Trigonal SbAlPAs from first principles

SbAlPAs was derived from InAlPAs (R3m; itself made from InAs by substitution) by replacing In by Sb.

The geometry is from LDA (VASP, 450 eV cutoff) under symmetry constraints. Values from the machine-learned potential PET-OMat-S follow a separate relaxation.

Computing times, on virtual CPUs of a shared server
Method | k-points | One run
LDA (VASP) | 10×10×10 | 72 s on 1 CPU
r2SCAN (VASP) | 10×10×10 | 4.7 min on 1 CPU
PET-OMat-S | n/a | under 1 s on 1 CPU
One run is the wall time to compute the 4-atom cell from scratch, at fixed geometry with those k-points, plus any analysis of its bands, orbitals and charges, which differs between methods.

The cell's proportions changed by 26% as it relaxed. A machine-learned potential finds that this structure, once disturbed, distorts and gains at least 58 meV per atom. The density of states is a broadened average over interpolated bands, and can be 20% or more from the value at the Fermi level itself. The formation energy's elemental references include orthorhombic P.

data_SbAlPAs
_symmetry_space_group_name_H-M 'R3m'
_symmetry_Int_Tables_number 160
_cell_length_a 3.871
_cell_length_b 3.871
_cell_length_c 24.074
_cell_angle_alpha 90
_cell_angle_beta 90
_cell_angle_gamma 120
loop_
_atom_site_label
_atom_site_fract_x
_atom_site_fract_y
_atom_site_fract_z
Al1 0 0 0.375
P1 0 0 0.0181
As1 0 0 0.4812
Sb1 0 0 0.8758

Property | LDA | PET-OMat-S
Formation energy (eV/atom) | −0.040 | −0.107
Volume per atom (Å³) | 26.04 | 28.45
Density of states at E_F (states/eV per atom) | 0.14 | n/a
Highest phonon at Γ (cm⁻¹) | 475 | 462

It has no band gap in LDA, and the states at the Fermi level are mainly As p, P p and Sb p.

At 0 K, LDA finds no imaginary vibration at the zone centre, though PET-OMat-S finds almost no stiffness against one strain.